Relaxed structures: HfSnS2Se2

The amount of Cl in a sheet of HfSnS2Se2 was varied, by putting it in place of one S atom in cells of 36, 24 and 12 atoms. In each cell the atoms and the in-plane lattice relaxed.

A sheet of HfSnS2Se2, relaxed in r2SCAN (VASP):
6
Lattice="3.7127 0 0 0 6.5556 0 0 0 16.2286" pbc="T T F"
Se 0 4.344 6.519
S 1.856 1.035 6.713
Hf 0 0 8.114
Sn 1.856 3.278 8.114
S 1.856 5.521 9.516
Se 0 2.212 9.71

Cl substituting for S in a sheet of HfSnS2Se2, 8.33% Cl, relaxed in r2SCAN (VASP):
36
Lattice="11.1147 6.6184 0 -11.1147 6.6184 0 0 0 16.2286" pbc="T T F"
Se -7.398 4.406 6.539
Se -3.709 4.424 6.537
Se 0.017 4.446 6.54
Se 3.688 4.446 6.54
Se 7.414 4.424 6.537
Se -0.011 11.025 6.539
S -9.262 7.533 6.606
S -5.56 7.666 6.738
S -1.88 7.675 6.699
S 1.852 7.656 6.743
S 5.585 7.675 6.699
S 9.265 7.666 6.738
Sn 1.852 3.055 7.864
Sn -5.549 3.328 8.149
Sn -1.856 3.317 8.123
Sn 5.561 3.317 8.123
Hf -7.386 6.585 8.145
Hf -3.731 6.619 8.14
Hf 7.436 6.619 8.14
Hf -0.094 6.69 8.058
Hf 3.799 6.69 8.058
Sn -1.861 9.946 8.149
Sn 1.852 9.929 8.133
Hf -0.024 13.203 8.145
S -9.262 5.577 9.531
S -1.829 5.585 9.51
S 5.534 5.585 9.51
S -5.551 5.57 9.553
S 9.255 5.57 9.553
Cl 1.852 5.695 9.553
Se -3.7 2.203 9.727
Se 0.056 2.224 9.658
Se 3.649 2.224 9.658
Se -3.71 8.821 9.727
Se -0.007 8.817 9.724
Se 3.712 8.817 9.724

Cl substituting for S in a sheet of HfSnS2Se2, 8.33% Cl, relaxed in PBEsol (VASP):
36
Lattice="11.0029 6.5616 0 -11.0029 6.5616 0 0 0 16.2286" pbc="T T F"
Se -7.326 4.388 6.535
Se -3.676 4.397 6.526
Se 0.007 4.417 6.517
Se 3.661 4.417 6.517
Se 7.343 4.397 6.526
Se -0.01 10.949 6.535
S -9.169 7.439 6.604
S -5.512 7.593 6.738
S -1.874 7.602 6.681
S 1.834 7.587 6.722
S 5.542 7.602 6.681
S 9.179 7.593 6.738
Sn 1.834 3.03 7.847
Hf -0.094 6.633 8.045
Hf 3.762 6.633 8.045
Sn -5.496 3.292 8.144
Sn -1.841 3.293 8.124
Sn 5.508 3.293 8.124
Hf -3.7 6.561 8.146
Hf 7.367 6.561 8.146
Sn 1.834 9.844 8.132
Sn -1.839 9.854 8.144
Hf -7.315 6.533 8.171
Hf -0.02 13.095 8.171
S -1.807 5.549 9.519
S 5.475 5.549 9.519
Cl 1.834 5.626 9.523
S -9.169 5.536 9.563
S -5.492 5.521 9.572
S 9.159 5.521 9.572
Se 0.064 2.213 9.669
Se 3.604 2.213 9.669
Se -3.669 8.739 9.74
Se -0.002 8.725 9.733
Se 3.67 8.725 9.733
Se 7.337 8.739 9.74

Cl substituting for S in a sheet of HfSnS2Se2, 12.5% Cl, relaxed in r2SCAN (VASP):
24
Lattice="7.4021 6.6537 0 -7.4021 6.6537 0 0 0 16.2286" pbc="T T F"
Se -3.699 4.453 6.546
Se -0.002 11.107 6.546
Se 0.017 4.486 6.553
Se 3.684 4.486 6.553
S -5.552 7.579 6.634
S -1.886 7.714 6.716
S 1.851 7.705 6.737
S 5.587 7.714 6.716
Sn 1.851 3.082 7.883
Sn -1.85 3.355 8.147
Hf -0.084 6.735 8.054
Hf 3.785 6.735 8.054
Sn -1.851 10.009 8.147
Sn 1.851 9.969 8.135
Hf -3.699 6.61 8.176
Hf -0.002 13.264 8.176
S -1.815 5.615 9.531
S 5.516 5.615 9.531
S -5.552 5.595 9.557
Cl 1.851 5.726 9.553
Se 0.05 2.219 9.669
Se -0.01 8.849 9.73
Se 3.711 8.849 9.73
Se -3.751 8.872 9.669

Cl substituting for S in a sheet of HfSnS2Se2, 12.5% Cl, relaxed in PBEsol (VASP):
24
Lattice="7.3282 6.5949 0 -7.3282 6.5949 0 0 0 16.2286" pbc="T T F"
Se -3.665 4.431 6.542
Se 0.007 4.457 6.532
Se 3.657 4.457 6.532
Se 0.001 11.026 6.542
S -5.496 7.485 6.632
S -1.883 7.643 6.71
S 1.832 7.633 6.719
S 5.547 7.643 6.71
Sn 1.832 3.058 7.867
Hf -0.083 6.677 8.047
Hf 3.747 6.677 8.047
Sn -1.835 3.322 8.143
Sn -1.829 9.916 8.143
Sn 1.832 9.881 8.136
Hf -3.666 6.555 8.199
Hf 0.001 13.15 8.199
S -1.788 5.57 9.543
S 5.452 5.57 9.543
Cl 1.832 5.654 9.527
S -5.496 5.548 9.587
Se 0.057 2.206 9.679
Se -3.721 8.801 9.679
Se -0.005 8.757 9.742
Se 3.669 8.757 9.742

Cl substituting for S in a sheet of HfSnS2Se2, 25% Cl, relaxed in r2SCAN (VASP):
12
Lattice="3.7078 6.737 0 -7.4156 0 0 0 0 16.2286" pbc="T T F"
S -5.562 0.998 6.623
Se -3.732 4.568 6.58
Se 0.024 4.568 6.58
S -1.854 1.057 6.778
Sn -5.562 3.167 7.966
Hf -7.373 0.036 8.093
Hf -3.75 0.036 8.093
Sn -1.854 3.389 8.155
S -1.854 5.706 9.508
Cl 1.854 5.772 9.599
Se -3.744 2.195 9.698
Se 0.036 2.195 9.698

Cl substituting for S in a sheet of HfSnS2Se2, 25% Cl, relaxed in PBEsol (VASP):
12
Lattice="3.6683 6.6847 0 -7.3366 0 0 0 0 16.2286" pbc="T T F"
S -5.502 0.981 6.61
Se -3.689 4.538 6.572
Se 0.021 4.538 6.572
S -1.834 1.054 6.772
Sn -5.502 3.142 7.97
Hf -7.297 0.038 8.09
Hf -3.708 0.038 8.09
Sn -1.834 3.373 8.167
S -1.834 5.675 9.52
Cl 1.834 5.708 9.583
Se -3.704 2.168 9.713
Se 0.036 2.168 9.713
